Relaxed structures: Al2BAs3

In Al2BAs3, one B atom in 5 was replaced by Si, Zn or Ga. All runs used one cell of 30 atoms, in which the atoms and the lattice relaxed.

Si substituting for B in Al2BAs3 (I-4m2), 1 in 5, spin-polarized, relaxed in r2SCAN (VASP):
{"group": "I-4", "cell": {"a": 8.579, "c": 16.467}, "sites": [["Al", "4e", 0, 0, 0.1598], ["Al", "8g", 0.1028, 0.3041, 0.661], ["Al", "8g", 0.1038, 0.3024, 0.3395], ["As", "2c", 0, 0.5, 0.25], ["As", "4f", 0, 0.5, 0.5685], ["As", "8g", 0.0967, 0.802, 0.7483], ["As", "8g", 0.1056, 0.8045, 0.0681], ["As", "8g", 0.1111, 0.7754, 0.4267], ["B", "8g", 0.0877, 0.2971, 0.9994], ["Si", "2b", 0, 0, 0.5]]}

Si substituting for B in Al2BAs3 (I-4m2), 1 in 5, spin-polarized, relaxed in PBEsol (VASP):
{"group": "I-4", "cell": {"a": 8.567, "c": 16.499}, "sites": [["Al", "4f", 0, 0.5, 0.0908], ["Al", "8g", 0.1034, 0.8049, 0.9105], ["Al", "8g", 0.1041, 0.8027, 0.5899], ["As", "2b", 0, 0, 0.5], ["As", "4e", 0, 0, 0.1826], ["As", "8g", 0.0961, 0.3024, 0.9981], ["As", "8g", 0.1066, 0.3047, 0.3172], ["As", "8g", 0.1124, 0.2732, 0.6773], ["B", "8g", 0.0861, 0.797, 0.2495], ["Si", "2d", 0, 0.5, 0.75]]}

Zn substituting for B in Al2BAs3 (I-4m2), 1 in 5, relaxed in r2SCAN (VASP):
{"group": "I-4", "cell": {"a": 8.573, "c": 16.501}, "sites": [["Al", "4f", 0, 0.5, 0.089], ["Al", "8g", 0.1008, 0.8024, 0.5904], ["Al", "8g", 0.1082, 0.8038, 0.9105], ["As", "2b", 0, 0, 0.5], ["As", "4e", 0, 0, 0.1812], ["As", "8g", 0.0946, 0.3026, 0.9962], ["As", "8g", 0.1078, 0.3058, 0.3184], ["As", "8g", 0.1142, 0.2699, 0.6772], ["B", "8g", 0.0859, 0.7969, 0.2511], ["Zn", "2d", 0, 0.5, 0.75]]}

Zn substituting for B in Al2BAs3 (I-4m2), 1 in 5, relaxed in PBEsol (VASP):
{"group": "I-4", "cell": {"a": 8.545, "c": 16.551}, "sites": [["Al", "4f", 0, 0.5, 0.0895], ["Al", "8g", 0.101, 0.8025, 0.5908], ["Al", "8g", 0.1091, 0.8041, 0.9102], ["As", "2b", 0, 0, 0.5], ["As", "4e", 0, 0, 0.182], ["As", "8g", 0.0939, 0.303, 0.9958], ["As", "8g", 0.1086, 0.3062, 0.3173], ["As", "8g", 0.1146, 0.269, 0.6782], ["B", "8g", 0.0843, 0.7971, 0.2507], ["Zn", "2d", 0, 0.5, 0.75]]}

Ga substituting for B in Al2BAs3 (I-4m2), 1 in 5, relaxed in r2SCAN (VASP):
{"group": "I-4", "cell": {"a": 8.549, "c": 16.621}, "sites": [["Al", "4f", 0, 0.5, 0.0894], ["Al", "8g", 0.1026, 0.8034, 0.5893], ["Al", "8g", 0.1064, 0.8054, 0.9114], ["As", "2b", 0, 0, 0.5], ["As", "4e", 0, 0, 0.1812], ["As", "8g", 0.0948, 0.3026, 0.9968], ["As", "8g", 0.1064, 0.3047, 0.3184], ["As", "8g", 0.1134, 0.2718, 0.6749], ["B", "8g", 0.088, 0.7972, 0.2504], ["Ga", "2d", 0, 0.5, 0.75]]}

Ga substituting for B in Al2BAs3 (I-4m2), 1 in 5, relaxed in PBEsol (VASP):
{"group": "I-4", "cell": {"a": 8.53, "c": 16.653}, "sites": [["Al", "4f", 0, 0.5, 0.09], ["Al", "8g", 0.1032, 0.8036, 0.5896], ["Al", "8g", 0.107, 0.806, 0.9111], ["As", "2b", 0, 0, 0.5], ["As", "4e", 0, 0, 0.1822], ["As", "8g", 0.0942, 0.3029, 0.9966], ["As", "8g", 0.1073, 0.3052, 0.3174], ["As", "8g", 0.114, 0.27, 0.6754], ["B", "8g", 0.0867, 0.7972, 0.2503], ["Ga", "2d", 0, 0.5, 0.75]]}
